Relaxed structures: YB4

In YB4, one Y atom in 8 was replaced by Ca or Zr. All runs used one cell of 40 atoms, in which the atoms and the lattice relaxed.

YB4 (P4/mbm), relaxed in r2SCAN (our DFT code):
{"group": "P4/mbm", "cell": {"a": 7.103, "c": 4.018}, "sites": [["B", "4e", 0, 0, 0.2032], ["B", "4h", 0.0873, 0.4127, 0.5], ["B", "8j", 0.0385, 0.1757, 0.5], ["Y", "4g", 0.1822, 0.6822, 0]]}

YB4 (P4/mbm), relaxed in SG4 (VASP):
{"group": "P4/mbm", "cell": {"a": 7.057, "c": 3.983}, "sites": [["B", "4e", 0, 0, 0.203], ["B", "4h", 0.0868, 0.4132, 0.5], ["B", "8j", 0.0387, 0.1765, 0.5], ["Y", "4g", 0.1835, 0.6835, 0]]}

YB4 (P4/mbm), relaxed in r2SCAN+rVV10 (our DFT code):
{"group": "P4/mbm", "cell": {"a": 7.095, "c": 4.011}, "sites": [["B", "4e", 0, 0, 0.2031], ["B", "4h", 0.0872, 0.4128, 0.5], ["B", "8j", 0.0385, 0.1758, 0.5], ["Y", "4g", 0.1823, 0.6823, 0]]}

YB4 (P4/mbm), relaxed in HSE06 (our DFT code):
{"group": "P4/mbm", "cell": {"a": 7.082, "c": 4.005}, "sites": [["B", "4e", 0, 0, 0.2034], ["B", "4h", 0.087, 0.413, 0.5], ["B", "8j", 0.0385, 0.1756, 0.5], ["Y", "4g", 0.1821, 0.6821, 0]]}

Ca substituting for Y in YB4 (P4/mbm), 1 in 8, relaxed in r2SCAN (our DFT code):
{"group": "Imm2", "cell": {"a": 8.047, "b": 10.052, "c": 10.051}, "sites": [["B", "4c", 0.2479, 0, 0.8367], ["B", "4c", 0.2489, 0, 0.6627], ["B", "8e", 0.1015, 0.2505, 0.9999], ["B", "8e", 0.1016, 0.2513, 0.5006], ["B", "8e", 0.2471, 0.087, 0.2503], ["B", "8e", 0.2492, 0.1811, 0.3931], ["B", "8e", 0.2494, 0.1812, 0.1069], ["B", "8e", 0.2498, 0.1431, 0.5683], ["B", "8e", 0.2498, 0.1431, 0.9312], ["Ca", "2b", 0, 0.5, 0.5687], ["Y", "2a", 0, 0, 0.068], ["Y", "2a", 0, 0, 0.4321], ["Y", "2b", 0, 0.5, 0.9321], ["Y", "4d", 0, 0.1823, 0.7495], ["Y", "4d", 0, 0.3178, 0.2503]]}

Ca substituting for Y in YB4 (P4/mbm), 1 in 8, relaxed in PBEsol (our DFT code):
{"group": "Imm2", "cell": {"a": 7.993, "b": 9.997, "c": 9.997}, "sites": [["B", "4c", 0.2476, 0, 0.1637], ["B", "4c", 0.2487, 0, 0.3369], ["B", "8e", 0.1014, 0.2506, 0.0002], ["B", "8e", 0.1015, 0.2513, 0.4994], ["B", "8e", 0.2466, 0.0867, 0.7497], ["B", "8e", 0.2491, 0.1809, 0.6073], ["B", "8e", 0.2492, 0.181, 0.8927], ["B", "8e", 0.2496, 0.1427, 0.0691], ["B", "8e", 0.2497, 0.1427, 0.4314], ["Ca", "2b", 0, 0.5, 0.4319], ["Y", "2a", 0, 0, 0.5669], ["Y", "2a", 0, 0, 0.9331], ["Y", "2b", 0, 0.5, 0.0668], ["Y", "4d", 0, 0.1832, 0.2505], ["Y", "4d", 0, 0.3168, 0.7497]]}

Ca substituting for Y in YB4 (P4/mbm), 1 in 8, relaxed in SG4 (VASP):
{"group": "Imm2", "cell": {"a": 7.982, "b": 9.989, "c": 9.987}, "sites": [["B", "4c", 0.2475, 0, 0.8364], ["B", "4c", 0.2487, 0, 0.6631], ["B", "8e", 0.1014, 0.2506, 0.9997], ["B", "8e", 0.1015, 0.2512, 0.5006], ["B", "8e", 0.2464, 0.0867, 0.2503], ["B", "8e", 0.2491, 0.1808, 0.3925], ["B", "8e", 0.2491, 0.181, 0.1074], ["B", "8e", 0.2496, 0.1426, 0.9309], ["B", "8e", 0.2498, 0.1425, 0.5686], ["Ca", "2b", 0, 0.5, 0.5679], ["Y", "2a", 0, 0, 0.0666], ["Y", "2a", 0, 0, 0.4334], ["Y", "2b", 0, 0.5, 0.9334], ["Y", "4d", 0, 0.1835, 0.7495], ["Y", "4d", 0, 0.3165, 0.2503]]}

Ca substituting for Y in YB4 (P4/mbm), 1 in 8, relaxed in r2SCAN+rVV10 (our DFT code):
{"group": "Imm2", "cell": {"a": 8.034, "b": 10.039, "c": 10.04}, "sites": [["B", "4c", 0.2479, 0, 0.8367], ["B", "4c", 0.2489, 0, 0.6627], ["B", "8e", 0.1015, 0.2505, 0.9999], ["B", "8e", 0.1015, 0.2513, 0.5006], ["B", "8e", 0.2471, 0.087, 0.2503], ["B", "8e", 0.2492, 0.1811, 0.393], ["B", "8e", 0.2495, 0.1811, 0.1069], ["B", "8e", 0.2498, 0.143, 0.5683], ["B", "8e", 0.2498, 0.143, 0.9311], ["Ca", "2b", 0, 0.5, 0.5685], ["Y", "2a", 0, 0, 0.0679], ["Y", "2a", 0, 0, 0.4322], ["Y", "2b", 0, 0.5, 0.9322], ["Y", "4d", 0, 0.1824, 0.7495], ["Y", "4d", 0, 0.3178, 0.2503]]}

Ca substituting for Y in YB4 (P4/mbm), 1 in 8, relaxed in HSE06 (our DFT code):
{"group": "Imm2", "cell": {"a": 8.025, "b": 10.025, "c": 10.023}, "sites": [["B", "4c", 0.2478, 0, 0.1635], ["B", "4c", 0.2488, 0, 0.337], ["B", "8e", 0.1016, 0.2505, 0.0002], ["B", "8e", 0.1017, 0.2513, 0.4994], ["B", "8e", 0.2468, 0.0868, 0.7497], ["B", "8e", 0.2491, 0.1811, 0.6069], ["B", "8e", 0.2493, 0.1813, 0.8932], ["B", "8e", 0.2497, 0.1432, 0.0688], ["B", "8e", 0.2498, 0.1431, 0.4318], ["Ca", "2b", 0, 0.5, 0.4309], ["Y", "2a", 0, 0, 0.5681], ["Y", "2a", 0, 0, 0.9319], ["Y", "2b", 0, 0.5, 0.0679], ["Y", "4d", 0, 0.182, 0.2505], ["Y", "4d", 0, 0.318, 0.7497]]}

Zr substituting for Y in YB4 (P4/mbm), 1 in 8, relaxed in r2SCAN (our DFT code):
{"group": "Imm2", "cell": {"a": 8.008, "b": 9.977, "c": 10.04}, "sites": [["B", "4c", 0.2497, 0.5, 0.336], ["B", "4c", 0.2499, 0, 0.6623], ["B", "8e", 0.1012, 0.2511, 0.4994], ["B", "8e", 0.1019, 0.2481, 0.0007], ["B", "8e", 0.2471, 0.4126, 0.75], ["B", "8e", 0.2481, 0.3207, 0.607], ["B", "8e", 0.2487, 0.3179, 0.8932], ["B", "8e", 0.2497, 0.3591, 0.4315], ["B", "8e", 0.2498, 0.1436, 0.5685], ["Y", "2a", 0, 0, 0.0694], ["Y", "2a", 0, 0, 0.4329], ["Y", "2b", 0, 0.5, 0.931], ["Y", "4d", 0, 0.1839, 0.7496], ["Y", "4d", 0, 0.3189, 0.2504], ["Zr", "2b", 0, 0.5, 0.5692]]}

Zr substituting for Y in YB4 (P4/mbm), 1 in 8, relaxed in PBEsol (our DFT code):
{"group": "Imm2", "cell": {"a": 7.95, "b": 9.921, "c": 9.989}, "sites": [["B", "4c", 0.2493, 0.5, 0.3353], ["B", "4c", 0.2498, 0.5, 0.1626], ["B", "8e", 0.1012, 0.2509, 0.4993], ["B", "8e", 0.1019, 0.2479, 0.0008], ["B", "8e", 0.2464, 0.413, 0.7501], ["B", "8e", 0.2479, 0.321, 0.6074], ["B", "8e", 0.2485, 0.3181, 0.8928], ["B", "8e", 0.2495, 0.3596, 0.4313], ["B", "8e", 0.2498, 0.1432, 0.5687], ["Y", "2a", 0, 0, 0.0686], ["Y", "2a", 0, 0, 0.4338], ["Y", "2b", 0, 0.5, 0.9325], ["Y", "4d", 0, 0.1848, 0.7496], ["Y", "4d", 0, 0.3178, 0.2503], ["Zr", "2b", 0, 0.5, 0.5679]]}

Zr substituting for Y in YB4 (P4/mbm), 1 in 8, relaxed in SG4 (VASP):
{"group": "Imm2", "cell": {"a": 7.937, "b": 9.912, "c": 9.98}, "sites": [["B", "4c", 0.2492, 0, 0.6647], ["B", "4c", 0.2498, 0, 0.8374], ["B", "8e", 0.1011, 0.2491, 0.5007], ["B", "8e", 0.1018, 0.2521, 0.9992], ["B", "8e", 0.2463, 0.087, 0.2499], ["B", "8e", 0.2479, 0.179, 0.3925], ["B", "8e", 0.2485, 0.1819, 0.1074], ["B", "8e", 0.2495, 0.1403, 0.5687], ["B", "8e", 0.2498, 0.3569, 0.4313], ["Y", "2a", 0, 0, 0.0671], ["Y", "2b", 0, 0.5, 0.566], ["Y", "2b", 0, 0.5, 0.9317], ["Y", "4d", 0, 0.1825, 0.7498], ["Y", "4d", 0, 0.315, 0.2503], ["Zr", "2a", 0, 0, 0.4327]]}

Zr substituting for Y in YB4 (P4/mbm), 1 in 8, relaxed in r2SCAN+rVV10 (our DFT code):
{"group": "Imm2", "cell": {"a": 7.994, "b": 9.965, "c": 10.029}, "sites": [["B", "4c", 0.2497, 0.5, 0.6641], ["B", "4c", 0.2499, 0, 0.3377], ["B", "8e", 0.1012, 0.2511, 0.5006], ["B", "8e", 0.1019, 0.2481, 0.9993], ["B", "8e", 0.2471, 0.4126, 0.25], ["B", "8e", 0.2481, 0.3208, 0.3929], ["B", "8e", 0.2487, 0.3179, 0.1069], ["B", "8e", 0.2497, 0.3592, 0.5685], ["B", "8e", 0.2498, 0.1435, 0.4315], ["Y", "2a", 0, 0, 0.567], ["Y", "2a", 0, 0, 0.9306], ["Y", "2b", 0, 0.5, 0.0689], ["Y", "4d", 0, 0.184, 0.2504], ["Y", "4d", 0, 0.3188, 0.7497], ["Zr", "2b", 0, 0.5, 0.431]]}

Zr substituting for Y in YB4 (P4/mbm), 1 in 8, relaxed in HSE06 (our DFT code):
{"group": "Imm2", "cell": {"a": 7.979, "b": 9.946, "c": 10.011}, "sites": [["B", "4c", 0.2494, 0, 0.6643], ["B", "4c", 0.2499, 0, 0.8375], ["B", "8e", 0.1013, 0.249, 0.5007], ["B", "8e", 0.1021, 0.252, 0.9992], ["B", "8e", 0.2468, 0.0872, 0.25], ["B", "8e", 0.248, 0.1793, 0.3929], ["B", "8e", 0.2485, 0.1822, 0.1068], ["B", "8e", 0.2496, 0.1408, 0.5684], ["B", "8e", 0.2498, 0.3564, 0.4316], ["Y", "2a", 0, 0, 0.0689], ["Y", "2b", 0, 0.5, 0.5669], ["Y", "2b", 0, 0.5, 0.9305], ["Y", "4d", 0, 0.1812, 0.7497], ["Y", "4d", 0, 0.3161, 0.2505], ["Zr", "2a", 0, 0, 0.4316]]}
